Relaxed structures: K2NaGaAs2

In K2NaGaAs2, one Ga atom in 4 was replaced by Ti, Hg or Pb. All runs used one cell of 24 atoms, in which the atoms and the lattice relaxed.

K2NaGaAs2 (C2/c), relaxed in r2SCAN (VASP):
{"group": "C2/c", "cell": {"a": 9.397, "b": 14.815, "c": 6.578, "beta": 134.3}, "sites": [["As", "8f", 0.2028, 0.0942, 0.2024], ["Ga", "4e", 0, 0, 0.25], ["K", "8f", 0.2427, 0.3276, 0.2422], ["Na", "4e", 0, 0.4989, 0.25]]}

K2NaGaAs2 (C2/c), relaxed in PBEsol (VASP):
{"group": "C2/c", "cell": {"a": 9.367, "b": 14.748, "c": 6.548, "beta": 134.23}, "sites": [["As", "8f", 0.2019, 0.0954, 0.2018], ["Ga", "4e", 0, 0.0001, 0.75], ["K", "8f", 0.2449, 0.3272, 0.245], ["Na", "4e", 0, 0.4999, 0.25]]}

Ti substituting for Ga in K2NaGaAs2 (C2/c), 1 in 4, spin-polarized, relaxed in r2SCAN (VASP):
24
Lattice="7.4638 -3.3716 3.2709 7.4638 3.3716 -3.2709 0 6.7495 6.5487" pbc="T T T"
Ga 7.464 3.37 -1.571
K 10.074 1.579 -0.075
K 2.587 1.714 0.009
As 6.038 1.982 0.024
As 8.889 4.758 0.024
Na 7.46 -0.035 1.644
Ti 7.46 3.374 1.638
Na 7.46 6.783 1.632
K 12.296 1.778 3.206
As 6.069 -2.006 3.291
K 4.833 1.598 3.341
As 8.889 1.99 3.252
As 6.038 4.766 3.252
K 2.587 5.034 3.267
As 8.858 8.751 3.294
K 10.074 5.169 3.351
Ga 7.464 3.378 4.847
Na 7.519 0.002 4.909
Na 7.42 6.749 4.912
As 6.069 2.011 6.526
As 8.858 4.747 6.531
K 4.899 5.111 6.524
K 12.363 5.015 6.571
Ga 7.462 3.377 8.183

Ti substituting for Ga in K2NaGaAs2 (C2/c), 1 in 4, spin-polarized, relaxed in PBEsol (VASP):
24
Lattice="7.4571 -3.3809 3.2322 7.4571 3.3809 -3.2322 0 6.7775 6.4809" pbc="T T T"
Ga 7.457 3.382 -1.552
K 10.076 1.596 -0.072
K 2.595 1.671 0.008
As 6.028 2.014 0.067
As 8.88 4.752 0.067
Na 7.46 -0.035 1.622
Ti 7.451 3.387 1.622
Na 7.46 6.809 1.622
K 12.272 1.777 3.17
As 8.88 2.022 3.178
As 6.028 4.76 3.178
K 2.595 5.102 3.237
As 6.046 -2.006 3.269
K 4.815 1.616 3.307
K 10.076 5.177 3.316
As 8.873 8.781 3.283
Ga 7.457 3.391 4.797
Na 7.501 0.006 4.854
Na 7.41 6.776 4.863
As 6.046 2.018 6.44
As 8.873 4.77 6.443
K 4.887 5.08 6.468
K 12.344 5.09 6.489
Ga 7.46 3.395 8.095

Hg substituting for Ga in K2NaGaAs2 (C2/c), 1 in 4, relaxed in r2SCAN (VASP):
24
Lattice="7.501 -3.3386 3.355 7.501 3.3386 -3.355 0 6.6199 6.6525" pbc="T T T"
Ga 7.475 3.335 -1.729
As 6.011 1.932 -0.159
As 9.011 4.718 -0.188
K 10.103 1.617 -0.004
K 2.573 1.725 -0.049
Na 7.496 6.572 1.629
Na 7.496 0.062 1.683
Hg 7.575 3.317 1.656
As 6.082 -1.968 3.323
K 4.929 1.612 3.304
K 10.103 5.018 3.315
As 8.885 8.593 3.276
K 12.43 1.684 3.362
K 2.573 4.909 3.36
As 9.011 1.916 3.499
As 6.011 4.702 3.471
Na 7.49 -0.021 5.011
Ga 7.475 3.3 5.041
Na 7.544 6.627 4.982
K 12.4 4.885 6.629
As 6.082 1.925 6.699
As 8.885 4.661 6.689
K 4.899 5.031 6.691
Ga 7.487 3.288 8.337

Hg substituting for Ga in K2NaGaAs2 (C2/c), 1 in 4, relaxed in PBEsol (VASP):
24
Lattice="7.4845 -3.3275 3.3299 7.4845 3.3275 -3.3299 0 6.5952 6.6002" pbc="T T T"
Ga 7.459 3.326 -1.707
As 9.01 4.694 -0.177
As 5.977 1.938 -0.148
K 10.089 1.618 -0.006
K 2.573 1.71 -0.045
Hg 7.552 3.305 1.643
Na 7.48 6.545 1.623
Na 7.48 0.065 1.662
As 6.055 -1.965 3.298
K 4.909 1.608 3.282
K 12.393 1.675 3.333
K 2.573 4.9 3.33
K 10.089 4.992 3.292
As 8.885 8.566 3.255
As 5.977 4.672 3.434
As 9.01 1.917 3.463
Na 7.506 6.603 4.943
Na 7.482 -0.022 4.972
Ga 7.459 3.285 4.993
As 6.055 1.921 6.647
As 8.885 4.639 6.63
K 12.368 4.881 6.578
K 4.884 4.997 6.637
Ga 7.478 3.275 8.273

Pb substituting for Ga in K2NaGaAs2 (C2/c), 1 in 4, spin-polarized, relaxed in r2SCAN (VASP):
24
Lattice="7.5009 -3.3661 3.3565 7.5009 3.3661 -3.3565 0 6.7661 6.7473" pbc="T T T"
Ga 7.496 3.347 -1.732
As 5.991 1.871 -0.185
As 9.023 4.826 -0.177
K 10.135 1.646 -0.077
K 2.573 1.736 -0.065
Na 7.503 0.001 1.685
Pb 7.486 3.379 1.691
Na 7.503 6.757 1.697
As 6.101 -2.008 3.345
K 12.386 1.694 3.32
K 4.885 1.697 3.419
K 2.573 5.022 3.447
As 8.891 8.764 3.37
K 10.135 5.112 3.459
As 9.023 1.931 3.56
As 5.991 4.887 3.568
Na 7.475 0.013 5.048
Ga 7.496 3.41 5.114
Na 7.546 6.762 5.065
As 6.101 2.033 6.75
K 12.413 4.986 6.7
As 8.891 4.76 6.759
K 4.912 5.172 6.786
Ga 7.49 3.396 8.421

Pb substituting for Ga in K2NaGaAs2 (C2/c), 1 in 4, spin-polarized, relaxed in PBEsol (VASP):
24
Lattice="7.4693 -3.3555 3.3344 7.4693 3.3555 -3.3344 0 6.7534 6.7115" pbc="T T T"
Ga 7.467 3.334 -1.711
As 5.949 1.873 -0.175
As 8.998 4.805 -0.172
K 2.564 1.719 -0.06
K 10.104 1.652 -0.079
Na 7.473 0.002 1.675
Pb 7.454 3.371 1.683
Na 7.473 6.741 1.692
As 6.06 -2.011 3.326
K 12.324 1.678 3.3
K 4.854 1.71 3.401
K 2.564 5.024 3.426
K 10.104 5.09 3.445
As 8.874 8.75 3.358
As 8.998 1.938 3.538
As 5.949 4.87 3.541
Na 7.438 0.016 5.018
Na 7.509 6.748 5.039
Ga 7.467 3.409 5.078
As 6.06 2.043 6.709
As 8.874 4.747 6.72
K 12.356 4.988 6.667
K 4.887 5.152 6.745
Ga 7.462 3.393 8.373
